Gd5NiBi3 (P63/mcm)

The starting structure is that of Gd5CuBi3 (Amm2), with Cu replaced by Ni.

Method
VASP relaxed the atoms and the lattice in PBE+U, with PBE PAW potentials (Ni_pv, Gd, Bi), a 520 eV cutoff, Gaussian smearing of 0.1 eV, U = 6 eV on Gd f and 4×3×3 k-points along the computed cell's own vectors. The spins are collinear and spin–orbit coupling is left out, so no moment has an orbital part. An atom's moment is the part within a sphere round it, so the atoms' moments needn't add up to the cell's. In a test, a search of spin orders like the one below ended with antiparallel spins for three in four known antiferromagnets, and with parallel ones for seven in eight ferromagnets.

Computing times, on virtual CPUs of a shared Intel Xeon server
Method | k-points | Work | Runs | Total CPU time
PBE+U (VASP) | 4×3×3 | 1 cell of 18 atoms, relaxed | 5 | 43 h
A total includes any relaxation, mostly from another method's geometry, and further runs for band edges, spin states, other properties or references, whose cells and meshes can differ.

The PBE+U formation energy is against the pure elements, each relaxed by the same method, and has no fitted corrections. In a test on known compounds, such values lay typically 0.05 eV per atom from measured enthalpies, and over 0.18 in one case of ten. It doesn't show whether the crystal is stable against other compounds.

Results
Net spin moment of the 18-atom cell: PBE+U gives 76.46 μB
Formation energy: PBE+U gives −0.689 eV/atom
Volume: PBE+U gives 27.93 Å³ per atom

In PBE+U the state given has parallel spins, and no gap or one of under 0.1 eV. Its spins started with sizes of 1.5 μB on Ni and 7 μB on Gd. The crystal was first relaxed from a start with the spin of Gd opposed to those of the 3d metals, and two other patterns of signs were then tried at that geometry. The first state is the one given. The nearest other had antiparallel spins that cancel, and lay 55 meV per atom of Gd above it. An order that wasn't tried may lie lower. The relaxation kept the symmetry of the atoms and their starting spins. Any distortions of under 0.02 Å were then averaged out. The crystal started in the space group Amm2 and ended in P63/mcm.

Structure
The crystal is hexagonal, P63/mcm (No. 193), with a = 9.402 Å, c = 6.566 Å. These and the sites are of the conventional cell, and the computed one has 18 atoms.

Element | Site | Position | Spin moment in PBE+U (μB)
Ni | 2b | 0, 0, 0 | −0.14
Gd | 6g | 0, 0.2430, 3/4 | 7.04
Gd | 4d | 1/3, 2/3, 0 | 7.17
Bi | 6g | 0, 0.3926, 1/4 | −0.11